Relaxed structures: ZnIn2S4

A uniaxial stress strained a sheet of ZnIn2S4 along a shortest lattice vector. Positive strain is tensile. The atoms and the rest of the lattice relaxed, so that the only stress is the imposed one.

A sheet of ZnIn2S4, relaxed in LDA (GPAW):
7
Lattice="3.8155 0 0 -1.9078 3.3043 0 0 0 22.3951" pbc="T T F"
S 0 2.203 6.489
In 0 0 7.627
S 0 0 10.01
In 0 2.203 11.575
S 1.908 1.101 12.793
Zn 1.908 1.101 15.432
S 0 2.203 15.776

A sheet of ZnIn2S4, -3% uniaxial strain along a shortest lattice vector, relaxed in LDA (GPAW):
7
Lattice="3.7013 0 0 -1.8506 3.3519 0 0 0 22.3951" pbc="T T F"
S 0 2.026 6.462
In 1.851 3.172 7.62
S 0 0.061 9.991
In 0 2.317 11.571
S 1.851 1.162 12.802
Zn 1.851 1.195 15.444
S 0 2.358 15.811

A sheet of ZnIn2S4, -1.5% uniaxial strain along a shortest lattice vector, relaxed in LDA (GPAW):
7
Lattice="3.7585 0 0 -1.8792 3.3307 0 0 0 22.3951" pbc="T T F"
S 0 2.109 6.475
In 1.879 3.234 7.622
S 0 0.035 10.002
In 0 2.267 11.573
S 1.879 1.137 12.797
Zn 1.879 1.147 15.44
S 0 2.284 15.792

A sheet of ZnIn2S4, +1.5% uniaxial strain along a shortest lattice vector, relaxed in LDA (GPAW):
7
Lattice="3.873 0 0 -1.9365 3.2782 0 0 0 22.3951" pbc="T T F"
S 0 2.299 6.506
In 0 0.099 7.635
S 1.936 3.243 10.016
In 0 2.142 11.578
S 1.936 1.068 12.787
Zn 1.936 1.052 15.425
S 0 2.118 15.756

A sheet of ZnIn2S4, +3% uniaxial strain along a shortest lattice vector, relaxed in LDA (GPAW):
7
Lattice="3.9302 0 0 -1.9651 3.2547 0 0 0 22.3951" pbc="T T F"
S 0 2.396 6.529
In 0 0.197 7.648
S 1.965 3.188 10.02
In 0 2.088 11.58
S 1.965 1.041 12.779
Zn 1.965 0.991 15.413
S 0 2.031 15.733

A sheet of ZnIn2S4, +3% uniaxial strain along a shortest lattice vector, other dimensions held, relaxed in LDA (GPAW):
7
Lattice="3.9302 0 0 -1.9651 3.3045 0 0 0 22.3951" pbc="T T F"
S 0 2.355 6.557
In 0 0.133 7.657
S 1.965 3.264 10.038
In 0 2.148 11.586
S 1.965 1.071 12.771
Zn 1.965 1.038 15.394
S 0 2.108 15.698
